Relaxed structures: Ta6VCr2Co3

In Ta6VCr2Co3, every V atom was replaced by Fe or Mo. Each began in the structure of Ta6VCr2Co3, and the atoms and the lattice relaxed within its symmetry.

Ta6VCr2Co3 (Immm), spin-polarized, relaxed in r2SCAN+rVV10 (doubtful):
{"group": "Immm", "cell": {"a": 4.343, "b": 6.14, "c": 13.042}, "sites": [["Co", "2d", 0, 0.5, 0], ["Co", "4j", 0, 0.5, 0.3334], ["Cr", "4i", 0, 0, 0.3331], ["Ta", "4h", 0, 0.2476, 0.5], ["Ta", "8l", 0, 0.2511, 0.168], ["V", "2a", 0, 0, 0]]}

Ta6Cr2FeCo3 (Immm), spin-polarized, relaxed in PBEsol:
{"group": "Immm", "cell": {"a": 4.309, "b": 6.067, "c": 12.903}, "sites": [["Co", "2d", 0, 0.5, 0], ["Co", "4j", 0, 0.5, 0.3333], ["Cr", "4i", 0, 0, 0.3344], ["Fe", "2a", 0, 0, 0], ["Ta", "4h", 0, 0.2495, 0.5], ["Ta", "8l", 0, 0.25, 0.1671]]}

Ta6Cr2FeCo3 (Immm), spin-polarized, relaxed in HSE06:
{"group": "Immm", "cell": {"a": 4.369, "b": 6.151, "c": 13.087}, "sites": [["Co", "2d", 0, 0.5, 0], ["Co", "4j", 0, 0.5, 0.3333], ["Cr", "4i", 0, 0, 0.3344], ["Fe", "2a", 0, 0, 0], ["Ta", "4h", 0, 0.2469, 0.5], ["Ta", "8l", 0, 0.2511, 0.1677]]}

Ta6Cr2MoCo3 (Immm), spin-polarized, relaxed in PBEsol:
{"group": "Immm", "cell": {"a": 4.343, "b": 6.144, "c": 13.017}, "sites": [["Co", "2d", 0, 0.5, 0], ["Co", "4j", 0, 0.5, 0.3331], ["Cr", "4i", 0, 0, 0.333], ["Mo", "2a", 0, 0, 0], ["Ta", "4h", 0, 0.2442, 0.5], ["Ta", "8l", 0, 0.2528, 0.1689]]}

Ta6Cr2MoCo3 (Immm), spin-polarized, relaxed in r2SCAN+rVV10:
{"group": "Immm", "cell": {"a": 4.367, "b": 6.18, "c": 13.101}, "sites": [["Co", "2d", 0, 0.5, 0], ["Co", "4j", 0, 0.5, 0.3331], ["Cr", "4i", 0, 0, 0.333], ["Mo", "2a", 0, 0, 0], ["Ta", "4h", 0, 0.2442, 0.5], ["Ta", "8l", 0, 0.2527, 0.1689]]}

Ta6Cr2MoCo3 (Immm), spin-polarized, relaxed in HSE06:
{"group": "Immm", "cell": {"a": 4.396, "b": 6.218, "c": 13.185}, "sites": [["Co", "2d", 0, 0.5, 0], ["Co", "4j", 0, 0.5, 0.3331], ["Cr", "4i", 0, 0, 0.3329], ["Mo", "2a", 0, 0, 0], ["Ta", "4h", 0, 0.2439, 0.5], ["Ta", "8l", 0, 0.2529, 0.1687]]}

Ta6Cr2MoCo3 (Immm), spin-polarized, relaxed in HISS:
{"group": "Immm", "cell": {"a": 4.395, "b": 6.216, "c": 13.182}, "sites": [["Co", "2d", 0, 0.5, 0], ["Co", "4j", 0, 0.5, 0.3331], ["Cr", "4i", 0, 0, 0.333], ["Mo", "2a", 0, 0, 0], ["Ta", "4h", 0, 0.2438, 0.5], ["Ta", "8l", 0, 0.253, 0.1688]]}
